Relaxed structures: CaSc4Se5

In CaSc4Se5, one Sc atom in 12 (site 1 of 2) was replaced by Y or Hf. All runs used one cell of 30 atoms, in which the atoms and the lattice relaxed.

CaSc4Se5 (C2/m), relaxed in r2SCAN:
{"group": "C2/m", "cell": {"a": 13.026, "b": 3.917, "c": 9.606, "beta": 119.41}, "sites": [["Ca", "2a", 0, 0, 0], ["Sc", "4i", 0.0928, 0.5, 0.4053], ["Sc", "4i", 0.1937, 0, 0.7813], ["Se", "2c", 0, 0, 0.5], ["Se", "4i", 0.1097, 0.5, 0.8982], ["Se", "4i", 0.2013, 0, 0.3104]]}

CaSc4Se5 (C2/m), relaxed in HSE06:
{"group": "C2/m", "cell": {"a": 12.995, "b": 3.907, "c": 9.583, "beta": 119.39}, "sites": [["Ca", "2a", 0, 0, 0], ["Sc", "4i", 0.0899, 0.5, 0.4071], ["Sc", "4i", 0.1913, 0, 0.777], ["Se", "2c", 0, 0, 0.5], ["Se", "4i", 0.1112, 0.5, 0.8991], ["Se", "4i", 0.2013, 0, 0.3115]]}

Y substituting for Sc (site 1 of 2) in CaSc4Se5 (C2/m), 1 in 12, relaxed in r2SCAN:
30
Lattice="-6.5394 -5.903 -0.0014 -6.5394 5.903 -0.0014 4.7374 0 -8.3943" pbc="T T T"
Ca -1.811 -1.968 -8.384
Ca -1.818 1.982 -8.38
Ca -1.818 5.889 -8.38
Se -3.725 -3.941 -7.548
Se -3.725 0.006 -7.548
Se -3.705 3.935 -7.47
Sc -5.387 -1.968 -6.613
Sc 1.159 0.01 -6.546
Sc -5.38 1.957 -6.547
Se -0.638 -1.968 -5.786
Se -7.177 -0.012 -5.79
Se -0.637 1.979 -5.789
Sc -2.507 -3.951 -5.002
Sc -2.507 0.015 -5.002
Sc -2.506 3.935 -4.96
Se -4.179 -1.968 -4.278
Se -4.169 -5.9 -4.199
Se -4.169 1.965 -4.199
Sc -5.813 -3.921 -3.419
Sc -5.813 -0.015 -3.419
Sc -5.816 3.935 -3.41
Se -7.694 -1.968 -2.596
Se -1.116 0.055 -2.629
Se -7.655 1.912 -2.63
Y -2.947 -1.968 -1.805
Sc -9.516 -0.011 -1.845
Sc -2.976 1.979 -1.844
Se -4.635 3.935 -0.869
Se -4.667 -3.985 -0.83
Se -4.667 0.05 -0.83

Y substituting for Sc (site 1 of 2) in CaSc4Se5 (C2/m), 1 in 12, relaxed in PBEsol:
30
Lattice="-6.4603 -5.8263 -0.0005 -6.4603 5.8263 -0.0005 4.6814 0 -8.2869" pbc="T T T"
Ca -1.785 -1.942 -8.275
Ca -1.8 1.962 -8.272
Ca -1.8 5.807 -8.272
Se -3.685 -3.89 -7.451
Se -3.685 0.006 -7.451
Se -3.668 3.884 -7.365
Sc -5.339 -1.942 -6.543
Sc 1.127 0.009 -6.479
Sc -5.334 1.933 -6.479
Se -0.634 -1.942 -5.708
Se -7.093 -0.013 -5.709
Se -0.633 1.955 -5.709
Sc -2.452 -3.897 -4.953
Sc -2.452 0.013 -4.953
Sc -2.451 3.884 -4.909
Se -4.123 -1.942 -4.232
Se -4.12 -5.822 -4.144
Se -4.12 1.938 -4.144
Sc -5.758 -3.856 -3.355
Sc -5.758 -0.029 -3.355
Sc -5.773 3.884 -3.349
Se -7.596 -1.942 -2.561
Se -1.094 0.059 -2.602
Se -7.554 1.883 -2.602
Y -2.9 -1.942 -1.775
Sc -9.38 -0.007 -1.805
Sc -2.92 1.949 -1.804
Se -4.572 3.884 -0.86
Se -4.608 -3.939 -0.816
Se -4.608 0.055 -0.816

Y substituting for Sc (site 1 of 2) in CaSc4Se5 (C2/m), 1 in 12, relaxed in HSE06:
30
Lattice="-6.5249 -5.8874 -0.0016 -6.5249 5.8874 -0.0016 4.7266 0 -8.3756" pbc="T T T"
Ca -1.806 -1.962 -8.367
Ca -1.815 1.977 -8.363
Ca -1.815 5.873 -8.363
Se -3.732 -3.93 -7.539
Se -3.732 0.005 -7.539
Se -3.712 3.925 -7.46
Sc -5.367 -1.962 -6.568
Sc 1.168 0.014 -6.499
Sc -5.357 1.948 -6.501
Se -0.641 -1.962 -5.765
Se -7.165 -0.012 -5.768
Se -0.64 1.975 -5.766
Sc -2.548 -3.946 -4.975
Sc -2.548 0.021 -4.975
Sc -2.542 3.925 -4.937
Se -4.169 -1.962 -4.27
Se 2.363 -0.002 -4.189
Se -4.162 1.964 -4.191
Sc -5.753 -3.914 -3.425
Sc -5.753 -0.011 -3.425
Sc -5.766 3.925 -3.414
Se -7.674 -1.962 -2.6
Se -1.106 0.061 -2.634
Se -7.631 1.901 -2.636
Sc -9.507 -0.004 -1.876
Sc -2.982 1.967 -1.874
Y -2.942 -1.962 -1.829
Se -4.608 3.925 -0.86
Se -4.644 -3.976 -0.82
Se -4.644 0.051 -0.82

Hf substituting for Sc (site 1 of 2) in CaSc4Se5 (C2/m), 1 in 12, relaxed in r2SCAN:
30
Lattice="-6.5175 -5.8648 -0.0089 -6.5175 5.8648 -0.0089 4.7119 0 -8.3473" pbc="T T T"
Ca -8.313 0.004 -8.357
Ca -1.796 1.951 -8.348
Se -3.738 3.91 -7.565
Se -3.713 -3.918 -7.497
Se -3.713 0.008 -7.497
Sc -5.372 -1.955 -6.553
Sc 1.157 -0.014 -6.512
Sc -5.361 1.969 -6.521
Se -0.643 -1.955 -5.772
Se -7.168 0.017 -5.756
Se -0.651 1.938 -5.748
Sc -2.502 3.91 -4.976
Sc -2.509 -3.84 -4.915
Sc -2.509 -0.069 -4.915
Se -4.23 -1.955 -4.244
Se -10.668 -0.002 -4.189
Se -4.151 1.957 -4.18
Sc -5.785 -3.897 -3.373
Sc -5.785 -0.013 -3.373
Sc -5.846 3.91 -3.395
Se -7.688 -1.955 -2.602
Se -1.148 0.001 -2.578
Se -7.665 1.953 -2.587
Hf -2.98 -1.955 -1.97
Sc -9.477 0.027 -1.835
Sc -2.96 1.928 -1.826
Se -4.59 -3.88 -0.854
Se -4.59 -0.03 -0.854
Se -4.601 3.91 -0.862
Ca -6.531 -1.955 -0.013

Hf substituting for Sc (site 1 of 2) in CaSc4Se5 (C2/m), 1 in 12, relaxed in PBEsol:
30
Lattice="-6.441 -5.79 -0.0071 -6.441 5.79 -0.0071 4.6588 0 -8.2429" pbc="T T T"
Ca -8.214 0.002 -8.251
Ca -1.773 1.928 -8.244
Se -3.705 3.86 -7.47
Se -3.675 -3.867 -7.402
Se -3.675 0.007 -7.402
Sc -5.327 -1.93 -6.475
Sc 1.126 -0.003 -6.435
Sc -5.315 1.933 -6.442
Se -0.64 -1.93 -5.698
Se -7.089 0.016 -5.677
Se -0.648 1.914 -5.669
Sc -2.462 -3.805 -4.875
Sc -2.462 -0.055 -4.875
Sc -2.449 3.86 -4.937
Se -4.167 -1.93 -4.182
Se -10.542 -0.009 -4.13
Se -4.101 1.939 -4.123
Sc -5.733 -3.851 -3.319
Sc -5.733 -0.009 -3.319
Sc -5.808 3.86 -3.333
Se -7.594 -1.93 -2.576
Se -1.124 0.012 -2.554
Se -7.565 1.918 -2.561
Hf -2.911 -1.93 -1.913
Sc -9.349 0.033 -1.798
Sc -2.908 1.897 -1.791
Se -4.539 3.86 -0.852
Se -4.53 -3.831 -0.836
Se -4.53 -0.029 -0.836
Ca -6.457 -1.93 -0.013

Hf substituting for Sc (site 1 of 2) in CaSc4Se5 (C2/m), 1 in 12, relaxed in HSE06:
30
Lattice="-6.4975 -5.8587 -0.008 -6.4975 5.8587 -0.008 4.6987 0 -8.3318" pbc="T T T"
Ca -8.289 0.002 -8.337
Ca -1.792 1.95 -8.329
Se -3.742 3.906 -7.556
Se -3.714 -3.917 -7.486
Se -3.714 0.011 -7.486
Sc -5.349 -1.953 -6.531
Sc 1.164 -0.029 -6.465
Sc -5.333 1.982 -6.473
Se -0.644 -1.953 -5.755
Se -7.147 0.016 -5.731
Se -0.65 1.936 -5.723
Sc -2.534 -3.823 -4.891
Sc -2.534 -0.082 -4.891
Sc -2.558 3.906 -4.948
Se -4.231 -1.953 -4.256
Se -4.133 -5.843 -4.17
Se -4.133 1.937 -4.17
Sc -5.725 -3.884 -3.368
Sc -5.725 -0.022 -3.368
Sc -5.757 3.906 -3.414
Se -7.663 -1.953 -2.606
Se -1.138 -0.003 -2.583
Se -7.636 1.956 -2.591
Hf -2.997 -1.953 -2
Sc -9.457 0.015 -1.859
Sc -2.959 1.937 -1.851
Se -4.574 3.906 -0.852
Se -4.561 -3.883 -0.841
Se -4.561 -0.023 -0.841
Ca -6.508 -1.953 -0.017
